CuZnGa (P-62m)

CuZnGa was derived from IrZnGa (P-62m) by replacing Ir by Cu.

How was it computed?
Our DFT code relaxed the cell in r2SCAN, with our DFT code's soft PAW datasets, plane waves to 500 eV, Gaussian smearing of 0.1 eV. A copy was also relaxed with PBEsol (our DFT code).

Computing times, on virtual CPUs of a shared AMD EPYC server
Method | k-points | One run
r2SCAN (our DFT code) | 6×6×12 | 92 s on 1 CPU
PBEsol (our DFT code) | 6×6×12 | 64 s on 1 CPU
r2SCAN-L (VASP) | 6×6×12 | not given
LAK (VASP) | 6×6×12 | not given
HSE06 (our DFT code) | 6×6×11 | 1.8 min on 8 CPUs
One run is the wall time to compute the 9-atom cell from scratch, at fixed geometry with those k-points, plus any analysis of its bands, orbitals and charges, which differs between methods.

The resistivity is only the part that phonons cause in a perfect, ordered crystal, by the Boltzmann equation with harmonic phonons and no thermal expansion. In tests, half of 74 compounds measured 1.1 to 2 times r2SCAN's value, or 1.2 to 2.1 times PBEsol's, in part from their defects. A quarter measured more, carbides often several times as much, and a few about a third less than was computed. The mean over directions is the inverse of the mean conductivity, and is near a polycrystal's value.

What does the calculation predict?
Property | r2SCAN | PBEsol
Formation energy (eV/atom) | −0.002 | −0.032
Volume per atom (Å³) | 13.84 | 13.75
Resistivity from phonons at 300 K (mean over directions), in μΩ cm | 11.8 | 11.8
Bulk modulus (GPa) | n/a | 105

It has no band gap in r2SCAN. It has none in HSE06 either.

What is known of its stability?
At 0 K, r2SCAN finds no imaginary vibration in a supercell of 144 atoms, though the machine-learned potential PET-OMat-S finds a vibration that is very soft or unstable.

Where are the atoms?
The crystal is hexagonal (P-62m). Its primitive cell in JSON:
{"lattice_angstrom": [[7.1213, 0.0, 0.0], [-3.5606, 6.1672, 0.0], [0.0, 0.0, 2.8368]], "species": ["Zn", "Zn", "Zn", "Ga", "Ga", "Ga", "Cu", "Cu", "Cu"], "fractional": [[0.3712, 0.0, 0.0], [0.6288, 0.6288, 0.0], [0.0, 0.3712, 0.0], [0.7065, 0.0, 0.5], [0.2935, 0.2935, 0.5], [0.0, 0.7065, 0.5], [0.0, 0.0, 0.0], [0.3333, 0.6667, 0.5], [0.6667, 0.3333, 0.5]]}